Trigonal Nb2TiWC4 from first principles

Nb2TiWC4 was modelled from Nb2TiSiC4 (P3m1; itself made from SiC by substitution) by replacing Si by W.

Method
Structure relaxed by r2SCAN in our DFT code. Relaxed separately: the hybrid HSE06 (our DFT code) and PBEsol (our DFT code).

Computing times, on virtual CPUs of a shared AMD EPYC server
Method | k-points | One run
r2SCAN (our DFT code) | 12×12×3 | 46 s on 1 CPU
r2SCAN (VASP) | 12×12×3 | not given
PBEsol (our DFT code) | 12×12×3 | 40 s on 1 CPU
r2SCAN+SOC (our DFT code) | 12×12×3 | 91 s on 1 CPU
HSE06 (our DFT code) | 10×10×3 | 48 s on 4 CPUs
HSEsol+SOC (our DFT code) | 10×10×3 | 2.6 min on 12 CPUs
One run is the wall time to compute the 8-atom cell from scratch, at fixed geometry with those k-points, plus any analysis of its bands, orbitals and charges, which differs between methods.

The cell's proportions changed by 29% as it relaxed. r2SCAN: This metal's shear constants change too much with the k-mesh or smearing to give. The formation energy's elemental references include diamond-cubic C. HSE06 tends to make a metal's bands too wide and its moments too large, so a GGA is often nearer to measurement. The density of states is a broadened average over interpolated bands, and can be 20% or more from the value at the Fermi level itself.

Structure
data_Nb2TiWC4
_symmetry_space_group_name_H-M 'P3m1'
_symmetry_Int_Tables_number 156
_cell_length_a 3.606
_cell_length_b 3.606
_cell_length_c 9.041
_cell_angle_alpha 90
_cell_angle_beta 90
_cell_angle_gamma 120
loop_
_atom_site_label
_atom_site_fract_x
_atom_site_fract_y
_atom_site_fract_z
C1 0 0 0.7225
C2 0.6667 0.3333 0.2323
C3 0.3333 0.6667 0.4656
C4 0.3333 0.6667 0.977
W1 0 0 0.9562
Ti1 0.3333 0.6667 0.2131
Nb1 0.6667 0.3333 0.4551
Nb2 0.3333 0.6667 0.7303

Properties
Property | Method and value
Formation energy (eV/atom) | r2SCAN gives −0.177, HSE06 gives −0.100, PBEsol gives −0.057
Volume per atom (Å³) | r2SCAN gives 12.73, HSE06 gives 12.54, PBEsol gives 12.34
Density of states at E_F (states/eV per atom) | r2SCAN gives 0.53, HSE06 gives 0.44, PBEsol gives 0.55
Highest phonon at Γ (cm⁻¹) | PBEsol gives 701

It has no band gap in r2SCAN, and the states at the Fermi level are mainly Nb d, W d and Ti d. It has none in HSE06 or HSEsol+SOC either.

Stability
At 0 K, PBEsol finds it unstable against strain.